Crystal record: Zr4ZnAlC2 (P-6m2)

This crystal was derived from Ti4CdAlC2 (P-6m2; itself made from Ti2AlC by substitution) by replacing Ti by Zr, then replacing Cd by Zn.

Structure relaxed by PBE in the program VASP. Relaxed separately: the machine-learned potential PET-OMat-S.

Computing times, on virtual CPUs of a shared server
Method | k-points | One run
PBE (VASP) | 12×12×3 | 3.3 min on 1 CPU
PET-OMat-S | n/a | under 1 s on 1 CPU
One run is the wall time to compute the 8-atom cell from scratch, at fixed geometry with those k-points, plus any analysis of its bands, orbitals and charges, which differs between methods.

The density of states is a broadened average over interpolated bands, and can be 20% or more from the value at the Fermi level itself. The formation energy's elemental references include diamond-cubic C.

The crystal is hexagonal, P-6m2 (No. 187), with a = 3.317 Å, c = 14.560 Å. Its sites are C 2h (1/3, 2/3, 0.2511); Al 1a (0, 0, 0); Zr 2i (2/3, 1/3, 0.1638), 2g (0, 0, 0.3381); Zn 1f (2/3, 1/3, 1/2).

At 0 K, PET-OMat-S finds it unstable, with imaginary vibration in a supercell of 32 atoms (down to 83i cm⁻¹).

Property | PBE | PET-OMat-S
Formation energy (eV/atom) | −0.633 | −0.643
Volume per atom (Å³) | 17.34 | 17.30
Bulk modulus (GPa) | n/a | 108
Density of states at E_F (states/eV per atom) | 0.65 | n/a

It has no band gap in PBE, and the states at the Fermi level are mainly Zr d.